Relaxed structures: ScInS2

Films of ScInS2 with (11-20) faces were cut to different thicknesses. Each has the bulk's composition, and bare surfaces. Indices refer to the conventional cell of the ordered crystal (R-3m). The in-plane lattice was held at the bulk's, and all atoms relaxed.

ScInS2 (R-3m), relaxed in HSE06 (VASP):
{"group": "R-3m", "cell": {"a": 3.755, "c": 22.377}, "sites": [["In", "3b", 0, 0, 0.5], ["S", "6c", 0, 0, 0.2696], ["Sc", "3a", 0, 0, 0]]}

The (11-20) surface of ScInS2 (R-3m), 3.7 Å film, relaxed in HSE06 (VASP):
8
Lattice="7.7678 0.005 0 -1.8192 6.2442 0 0 0 14.8466" pbc="T T F"
In 3.884 0.003 6.448
S 1.05 1.879 6.431
S 4.899 4.37 6.431
Sc -0.91 3.122 7.257
Sc 0 0 7.59
S 5.808 1.248 8.416
In 2.974 3.125 8.399
S 0.14 5.002 8.416

The (11-20) surface of ScInS2 (R-3m), 3.7 Å film, relaxed in PBEsol (VASP):
8
Lattice="7.6233 0.0003 0 -1.7891 6.1408 0 0 0 14.8466" pbc="T T F"
S 1.075 1.773 6.445
S 4.759 4.368 6.445
In 3.812 0 6.504
Sc -0.895 3.07 7.142
Sc 0 0 7.705
In 2.917 3.071 8.343
S 5.654 1.298 8.402
S 0.181 4.844 8.402

The (11-20) surface of ScInS2 (R-3m), 3.7 Å film, relaxed in r2SCAN (VASP):
8
Lattice="7.742 -0.004 0 -1.8205 6.2485 0 0 0 14.8466" pbc="T T F"
S 1.061 1.868 6.439
S 4.861 4.376 6.439
In 3.871 -0.002 6.47
Sc -0.91 3.124 7.233
Sc 0 0 7.613
S 5.771 1.252 8.408
In 2.961 3.122 8.377
S 0.151 4.993 8.408

The (11-20) surface of ScInS2 (R-3m), 5.5 Å film, relaxed in HSE06 (VASP):
12
Lattice="7.7678 0.005 0 -1.8192 6.2442 0 0 0 16.6932" pbc="T T F"
In 3.884 0.003 6.229
S 0.936 1.587 6.437
S 5.012 4.662 6.437
Sc -0.91 3.122 6.745
Sc 0 0 8.347
S 5.679 1.564 8.347
In 2.974 3.125 8.347
S 0.27 4.686 8.347
Sc -0.91 3.122 9.948
S 0.936 1.587 10.256
S 5.012 4.662 10.256
In 3.884 0.003 10.464

The (11-20) surface of ScInS2 (R-3m), 5.5 Å film, relaxed in PBEsol (VASP):
12
Lattice="7.6233 0.0003 0 -1.7891 6.1408 0 0 0 16.6932" pbc="T T F"
In 3.812 0 6.329
S 0.974 1.554 6.471
S 4.86 4.587 6.471
Sc -0.895 3.07 6.744
Sc 0 0 8.347
S 5.544 1.544 8.347
In 2.917 3.071 8.347
S 0.29 4.597 8.347
Sc -0.895 3.07 9.949
S 0.974 1.554 10.223
S 4.86 4.587 10.223
In 3.812 0 10.364

The (11-20) surface of ScInS2 (R-3m), 5.5 Å film, relaxed in r2SCAN (VASP):
12
Lattice="7.742 -0.004 0 -1.8205 6.2485 0 0 0 16.6932" pbc="T T F"
In 3.871 -0.002 6.259
S 0.951 1.588 6.445
S 4.97 4.656 6.445
Sc -0.91 3.124 6.738
Sc 0 0 8.347
S 5.642 1.554 8.347
In 2.961 3.122 8.347
S 0.279 4.69 8.347
Sc -0.91 3.124 9.955
S 0.951 1.588 10.249
S 4.97 4.656 10.249
In 3.871 -0.002 10.434

The (11-20) surface of ScInS2 (R-3m), 7.4 Å film, relaxed in HSE06 (VASP):
16
Lattice="7.7678 0.005 0 -1.8192 6.2442 0 0 0 18.5397" pbc="T T F"
S 0.962 1.604 6.374
S 4.986 4.646 6.374
In 3.884 0.003 6.472
Sc -0.91 3.122 6.861
In 2.974 3.125 8.002
Sc 0 0 8.068
S 5.753 1.595 8.385
S 0.196 4.654 8.385
S 1.105 1.532 10.154
S 4.843 4.718 10.154
In 3.884 0.003 10.537
Sc -0.91 3.122 10.472
Sc 0 0 11.678
In 2.974 3.125 12.067
S 5.896 1.523 12.165
S 0.053 4.726 12.165

The (11-20) surface of ScInS2 (R-3m), 7.4 Å film, relaxed in PBEsol (VASP):
16
Lattice="7.6233 0.0003 0 -1.7891 6.1408 0 0 0 18.5397" pbc="T T F"
S 1.007 1.568 6.441
S 4.827 4.573 6.441
In 3.812 0 6.585
Sc -0.895 3.07 6.853
Sc 0 0 8.125
In 2.917 3.071 8.06
S 5.616 1.588 8.398
S 0.218 4.553 8.398
S 1.112 1.482 10.141
S 4.722 4.659 10.141
Sc -0.895 3.07 10.414
In 3.812 0 10.479
Sc 0 0 11.687
In 2.917 3.071 11.955
S 5.721 1.503 12.099
S 0.113 4.638 12.099

The (11-20) surface of ScInS2 (R-3m), 7.4 Å film, relaxed in r2SCAN (VASP):
16
Lattice="7.742 -0.004 0 -1.8205 6.2485 0 0 0 18.5397" pbc="T T F"
S 0.982 1.603 6.387
S 4.94 4.642 6.387
In 3.871 -0.002 6.5
Sc -0.91 3.124 6.841
In 2.961 3.122 8.011
Sc 0 0 8.076
S 5.721 1.593 8.376
S 0.201 4.651 8.376
S 1.111 1.527 10.164
S 4.811 4.717 10.164
In 3.871 -0.002 10.529
Sc -0.91 3.124 10.464
Sc 0 0 11.699
In 2.961 3.122 12.04
S 5.85 1.517 12.152
S 0.072 4.727 12.152
